Relaxed structures: CuSe

The crystal structure of CuSe was changed from P63/mmc to P4/nmm or rocksalt. The composition was held, and the atoms and the lattice relaxed within each structure's symmetry.

CuSe (P63/mmc), unstable to distortion according to a learned potential, relaxed in PBE+D3(BJ) (GPAW):
{"group": "P6_3/mmc", "cell": {"a": 3.984, "c": 17.235}, "sites": [["Cu", "2d", "1/3", "2/3", 0.75], ["Cu", "4f", "1/3", "2/3", 0.1075], ["Se", "2c", "1/3", "2/3", 0.25], ["Se", "4e", 0, 0, 0.0699]]}

CuSe (Fm-3m), relaxed in PBE+D3(BJ) (GPAW):
{"group": "Fm-3m", "cell": {"a": 5.071}, "sites": [["Cu", "4a", 0, 0, 0], ["Se", "4b", 0, 0, 0.5]]}
